Magnetic moments of ErPrCo17 (R3m)

The starting structure is Materials Project mp-1220026.

VASP relaxed the atoms and the lattice in PBE, with PBE PAW potentials (Co, Pr_3, Er_3), a 520 eV cutoff, Gaussian smearing of 0.1 eV and 4×4×4 k-points along the computed cell's own vectors. The spins are collinear and spin–orbit coupling is left out, so no moment has an orbital part. An atom's moment is the part within a sphere round it, so the atoms' moments needn't add up to the cell's. In a test, such moments on V to Ni lay typically 0.2 to 0.4 μB from measured ordered moments.

Computing times, on virtual CPUs of a shared server
Method | k-points | Work | Runs | Total CPU time
PBE (VASP) | 4×4×4 | 1 cell of 19 atoms, relaxed | 2 | 32 min
A total includes any relaxation, mostly from another method's geometry, and further runs for band edges, spin states, other properties or references, whose cells and meshes can differ.

The 4f electrons of Pr are frozen in the core, as in Pr³⁺, so no computed moment includes theirs. By Hund's rules the free ion has 3.2 μB, from spin and orbit together, and a crystal's field can lower that. The 4f electrons of Er are frozen in the core, as in Er³⁺, so no computed moment includes theirs. By Hund's rules the free ion has 9 μB, from spin and orbit together, and a crystal's field can lower that. The PBE formation energy is against the pure elements, each relaxed by the same method, and has no fitted corrections. In a test on known compounds, such values lay typically 0.05 eV per atom from measured enthalpies, and over 0.18 in one case of ten. It doesn't show whether the crystal is stable against other compounds.

The crystal is trigonal, R3m (No. 160, hexagonal axes), with a = 8.328 Å, c = 12.118 Å. These and the sites are of the conventional cell, and the computed one has 19 atoms.

Element | Site | Position | Spin moment in PBE, without the 4f electrons of Pr and Er (μB)
Co | 18c | 0.0012, 0.2875, 0.0004 | 1.55
Co | 9b | 0.5015, 0.0031, 0.1526 | 1.51
Co | 9b | 0.1642, 0.3283, 0.1791 | 1.51
Co | 9b | 0.3316, 0.1658, 0.1678 | 1.55
Co | 3a | 0, 0, 0.0971 | 1.65
Co | 3a | 0, 0, 0.9047 | 1.65
Pr | 3a | 0, 0, 0.6543 | −0.23
Er | 3a | 0, 0, 0.3430 | −0.40

Net spin moment of the 19-atom cell, without the 4f electrons of Pr and Er: PBE gives 25.07 μB
Formation energy: PBE gives −0.070 eV/atom
Volume: PBE gives 12.77 Å³ per atom

In PBE the state given has antiparallel spins that don't cancel, and no gap or one of under 0.1 eV. Its spins started with sizes of 2.5 μB on Co. The crystal was relaxed from a start with parallel spins. No other order was tried, so the true one is left open. The relaxation kept the symmetry of the atoms and their starting spins. Any distortions of under 0.02 Å were then averaged out.